Computed properties of TaMoIr2 (I-4m2)

This crystal was modelled from CrFeIr2 (I-4m2) by replacing Cr by Ta, then replacing Fe by Mo.

r2SCAN: meta-GGA DFT (our DFT code), gave the structure
HSE06: hybrid DFT (our DFT code), relaxed for itself
PBEsol: plane-wave DFT (our DFT code), relaxed for itself
MACE-MPA-0: machine-learned potential, relaxed for itself

Computing times, on virtual CPUs of a shared AMD EPYC server
Method | k-points | One run
r2SCAN (our DFT code) | 13×13×13 | 66 s on 1 CPU
r2SCAN (VASP) | 13×13×13 | not given
PBEsol (our DFT code) | 13×13×13 | 39 s on 1 CPU
r2SCAN+rVV10 (VASP) | 13×13×13 | not given
MS-B86bl (VASP) | 13×13×13 | not given
HSE06 (our DFT code) | 11×11×11 | 1.7 min on 8 CPUs
HSE12s (our DFT code) | 11×11×11 | 44 s on 8 CPUs
MACE-MPA-0 | n/a | under 1 s on 1 CPU
PBEsol+DMFT (w2dynamics) | 16×16×16 | not given
One run is the wall time to compute the 4-atom cell from scratch, at fixed geometry with those k-points, plus any analysis of its bands, orbitals and charges, which differs between methods. DMFT's k-points and times are for primitive cells, which can have fewer atoms, and one run covers its bands and all the iterations of its loop.

The Fermi velocity is from interpolated bands, which at times puts it 10 to 20% too low. HSE06 tends to make a metal's bands too wide and its moments too large, so a GGA is often nearer to measurement. The density of states is a broadened average over interpolated bands, and can be 20% or more from the value at the Fermi level itself.

Tetragonal, I-4m2 (No. 119), with a = 3.906 Å, c = 8.049 Å
Ta 2a (0, 0, 0)
Mo 2d (1/2, 0, 1/4)
Ir 2b (0, 0, 1/2), 2c (0, 1/2, 1/4)

At 0 K, r2SCAN finds no imaginary vibration at the zone centre.

Formation energy (eV/atom): r2SCAN gives −0.361, HSE06 gives −0.388, PBEsol gives −0.340, MACE-MPA-0 gives −0.330
Volume per atom (Å³): r2SCAN gives 15.35, HSE06 gives 15.18, PBEsol gives 15.14, MACE-MPA-0 gives 15.59
Bulk modulus (GPa): PBEsol gives 314, MACE-MPA-0 gives 279
Density of states at E_F (states/eV per atom): r2SCAN gives 0.83, HSE06 gives 0.66, PBEsol gives 0.87
Shear modulus (GPa): PBEsol gives 145, MACE-MPA-0 gives 104
Debye temperature from elasticity (K): PBEsol gives 381, MACE-MPA-0 gives 325
Highest phonon at Γ (cm⁻¹): r2SCAN gives 202, HSE06 gives 204, PBEsol gives 206, MACE-MPA-0 gives 158
Mean Fermi velocity (10⁵ m/s): r2SCAN gives 4.1, HSE06 gives 4.8, PBEsol gives 4.2

It has no band gap in r2SCAN, and the states at the Fermi level are mainly Mo d and Ir d. It has none in HSE06 or HSE12s either. Dynamical mean-field theory (PBEsol+DMFT in w2dynamics; U = 3.2 eV and J = 0.53 eV on Mo d) describes the paramagnet at 600 K. Such results depend on U and J. The paramagnet is a Fermi liquid. It has a mass enhancement of 1.1 and no large unscreened d moment.